Relaxed structures: LaY

Biaxial strain was applied to LaY in the (0001) plane. Positive strain is tensile. The atoms and the rest of the lattice relaxed, so that the only stress is the imposed one.

LaY (P-6m2), +1.2% biaxial strain in the (0001) plane, relaxed in PBEsol (VASP):
{"group": "P-6m2", "cell": {"a": 3.654, "c": 5.761}, "sites": [["La", "1f", "2/3", "1/3", 0.5], ["Y", "1a", 0, 0, 0]]}

LaY (P-6m2), +2.4% biaxial strain in the (0001) plane, relaxed in PBEsol (VASP):
{"group": "P-6m2", "cell": {"a": 3.698, "c": 5.72}, "sites": [["La", "1f", "2/3", "1/3", 0.5], ["Y", "1a", 0, 0, 0]]}

LaY (P-6m2), +3.6% biaxial strain in the (0001) plane, relaxed in PBEsol (VASP):
{"group": "P-6m2", "cell": {"a": 3.741, "c": 5.679}, "sites": [["La", "1f", "2/3", "1/3", 0.5], ["Y", "1a", 0, 0, 0]]}

LaY (P-6m2), +3.6% biaxial strain in the (0001) plane, other dimensions held, relaxed in PBEsol (VASP):
{"group": "P-6m2", "cell": {"a": 3.741, "c": 5.807}, "sites": [["La", "1f", "2/3", "1/3", 0.5], ["Y", "1a", 0, 0, 0]]}
